Relaxed structures: In3Al4P4As3

In In3Al4P4As3, one As atom in 9 (site 3 of 3) was replaced by Se or Te. All runs used one cell of 42 atoms, in which the atoms and the lattice relaxed.

In3Al4P4As3 (Cm), relaxed in PBE (GPAW):
{"group": "Cm", "cell": {"a": 7.079, "b": 4.086, "c": 23.592, "beta": 95.74}, "sites": [["Al", "2a", 0.0009, 0, 0.0026], ["Al", "2a", 0.071, 0.5, 0.7129], ["Al", "2a", 0.1411, 0, 0.4234], ["Al", "2a", 0.2143, 0.5, 0.143], ["As", "2a", 0.0361, 0, 0.1084], ["As", "2a", 0.1059, 0.5, 0.8179], ["As", "2a", 0.1761, 0, 0.5284], ["In", "2a", 0.2876, 0, 0.8629], ["In", "2a", 0.3578, 0.5, 0.5734], ["In", "2a", 0.4279, 0, 0.2836], ["P", "2a", 0.248, 0.5, 0.244], ["P", "2a", 0.3242, 0, 0.9726], ["P", "2a", 0.3944, 0.5, 0.6832], ["P", "2a", 0.4645, 0, 0.3936]]}

Se substituting for As (site 3 of 3) in In3Al4P4As3 (Cm), 1 in 9, relaxed in PBE (GPAW):
42
Lattice="6.1488 -3.55 -0.0064 6.1509 3.5536 -0.0032 -2.068 1.194 23.4568" pbc="T T T"
Al 4.102 -0.001 0.031
Al 8.203 0.002 0.028
Se -0.003 0.002 2.541
As 4.099 0.002 2.519
As 8.198 0.003 2.516
Al 4.023 -2.322 3.366
Al 6.147 1.102 3.367
Al 2.121 1.229 3.371
P 4.1 -2.367 5.713
P 2.038 1.184 5.718
P 6.145 1.197 5.715
In 2.05 -1.184 6.654
In 6.144 -1.173 6.651
In 4.09 2.37 6.654
P 2.041 -1.179 9.234
P 6.138 -1.173 9.231
P 4.087 2.374 9.234
Al -0.012 0.007 9.931
Al 4.089 0.007 9.934
Al 8.19 0.009 9.931
As -0.011 0.006 12.397
As 4.09 0.008 12.396
As 8.189 0.007 12.393
In 4.089 -2.361 13.447
In 2.04 1.189 13.449
In 6.141 1.192 13.446
P 4.085 -2.359 16.029
P 2.036 1.192 16.031
P 6.136 1.194 16.028
Al 2.036 -1.175 16.719
Al 6.136 -1.174 16.716
Al 4.087 2.377 16.72
As 2.038 -1.176 19.191
As 6.139 -1.174 19.189
As 4.088 2.374 19.192
In -0.014 0.008 20.236
In 4.088 0.004 20.235
In 8.191 0.011 20.232
P -0.019 0.011 22.826
P 4.083 0.01 22.824
P 8.184 0.013 22.821
Al 4.081 -2.356 23.415

Te substituting for As (site 3 of 3) in In3Al4P4As3 (Cm), 1 in 9, spin-polarized, relaxed in PBE (GPAW):
42
Lattice="6.1636 -3.5586 -0.028 6.1657 3.5622 -0.014 -2.135 1.2327 23.5786" pbc="T T T"
Te -0.007 0.004 2.546
As 4.103 0.005 2.498
As 8.213 0.007 2.484
Al 3.93 -2.269 3.447
Al 6.159 0.994 3.443
Al 2.221 1.29 3.457
P 4.078 -2.355 5.785
P 2.032 1.206 5.795
P 6.137 1.2 5.781
In 2.029 -1.171 6.729
In 6.141 -1.171 6.718
In 4.086 2.388 6.732
P 2.003 -1.157 9.303
P 6.113 -1.157 9.292
P 4.061 2.405 9.306
Al -0.049 0.028 10.007
Al 4.061 0.029 9.994
Al 8.171 0.031 9.98
As 8.172 0.03 12.441
As -0.046 0.026 12.469
As 4.063 0.029 12.455
In 4.066 -2.347 13.497
In 2.011 1.213 13.514
In 6.121 1.214 13.5
P 4.051 -2.339 16.079
P 1.998 1.221 16.096
P 6.107 1.222 16.082
Al 1.999 -1.154 16.774
Al 6.108 -1.153 16.761
Al 4.055 2.408 16.775
As 2.006 -1.158 19.248
As 6.105 -1.157 19.235
As 4.056 2.412 19.249
In -0.045 0.026 20.295
In 4.058 0.039 20.281
In 8.161 0.029 20.267
P -0.056 0.033 22.891
P 8.125 0.036 22.863
P 4.034 0.066 22.877
Al 4.037 -2.331 23.351
Al 6.091 1.231 23.545
Al 1.982 1.23 23.559
